Trigonal LiNiAlF6 from first principles

The starting structure is that of LiMgAlF6 (P321), with Mg replaced by Ni.

VASP relaxed the atoms and the lattice in PBE+U, with PBE PAW potentials (Li_sv, F, Al, Ni_pv), a 520 eV cutoff, Gaussian smearing of 0.05 eV, U = 6.2 eV on Ni d and 3×3×5 k-points along the computed cell's own vectors. r2SCAN was run once at that geometry, with no U, from the same starting spins. The spins are collinear and spin–orbit coupling is left out, so no moment has an orbital part. An atom's moment is the part within a sphere round it, so the atoms' moments needn't add up to the cell's. In a test, such moments on V to Ni lay typically 0.2 to 0.4 μB from measured ordered moments. In a test, a search of spin orders like the one below ended with antiparallel spins for three in four known antiferromagnets, and with parallel ones for seven in eight ferromagnets.

Computing times, on virtual CPUs of a shared server
Method | k-points | Work | Runs | Total CPU time
PBE+U (VASP) | 3×3×5 | 1 cell of 27 atoms, relaxed | 3 | 81 min
r2SCAN (VASP) | 3×3×5 | 1 cell of 27 atoms, fixed geometry | 1 | 48 min
A total includes any relaxation, mostly from another method's geometry, and further runs for band edges, spin states, other properties or references, whose cells and meshes can differ.

The PBE+U formation energy is against the pure elements, each relaxed by the same method but with no U on Ni. It includes the fitted corrections of Wang et al. (2021) that the Materials Project uses: −0.462 eV for each F and −2.541 eV for each Ni. In a test on known compounds, such values lay typically 0.05 eV per atom from measured enthalpies, and over 0.18 in one case of ten. It doesn't show whether the crystal is stable against other compounds.

The crystal is trigonal (P321). Its 27-atom cell in JSON:
{"lattice_angstrom": [[8.4458, 0.0, 0.0], [-4.2229, 7.3143, 0.0], [0.0, 0.0, 4.5627]], "species": ["Li", "Li", "Li", "F", "F", "F", "F", "F", "F", "F", "F", "F", "F", "F", "F", "F", "F", "F", "F", "F", "F", "Al", "Al", "Al", "Ni", "Ni", "Ni"], "fractional": [[0.2995, 0.2995, 0.5], [0.0, 0.7005, 0.5], [0.7005, 0.0, 0.5], [0.0963, 0.2082, 0.221], [0.112, 0.9037, 0.221], [0.7918, 0.888, 0.221], [0.888, 0.7918, 0.779], [0.9037, 0.112, 0.779], [0.2082, 0.0963, 0.779], [0.4511, 0.8727, 0.2645], [0.4216, 0.5489, 0.2645], [0.1273, 0.5784, 0.2645], [0.5784, 0.1273, 0.7355], [0.5489, 0.4216, 0.7355], [0.8727, 0.4511, 0.7355], [0.2188, 0.4597, 0.7167], [0.2409, 0.7812, 0.7167], [0.5403, 0.7591, 0.7167], [0.7591, 0.5403, 0.2833], [0.7812, 0.2409, 0.2833], [0.4597, 0.2188, 0.2833], [0.0, 0.0, 0.0], [0.3333, 0.6667, 0.4917], [0.6667, 0.3333, 0.5083], [0.6426, 0.6426, 0.0], [0.0, 0.3574, 0.0], [0.3574, 0.0, 0.0]]}

Spin moments in μB, in the same order of atoms:
PBE+U: 0.00 0.00 0.00 0.02 0.02 0.02 0.02 0.02 0.02 0.02 0.02 0.02 0.02 0.02 0.02 0.02 0.02 0.02 0.02 0.02 0.02 0.00 0.00 0.00 1.86 1.86 1.86
r2SCAN: 0.00 0.00 0.00 0.03 0.03 0.03 0.03 0.03 0.03 0.03 0.03 0.03 0.03 0.03 0.03 0.03 0.03 0.03 0.03 0.03 0.03 0.00 0.00 0.00 1.79 1.79 1.79

Net spin moment of the 27-atom cell: PBE+U gives 6.00 μB, r2SCAN gives 6.01 μB
Formation energy: PBE+U gives −3.230 eV/atom
Volume: PBE+U gives 10.44 Å³ per atom

In PBE+U the state given has parallel spins, and a gap at the computed k-points. Its spins started with sizes of 3 μB on Ni. The crystal was first relaxed from a start with parallel spins, and one other pattern of signs was then tried at that geometry. The first state is the one given. The other had antiparallel spins that don't cancel, with a net moment of 2.00 μB for this cell, and lay within 1 meV per atom of Ni of it, above or below. So small a difference leaves the true order open. The relaxation kept the symmetry of the atoms and their starting spins. Any distortions of under 0.02 Å were then averaged out.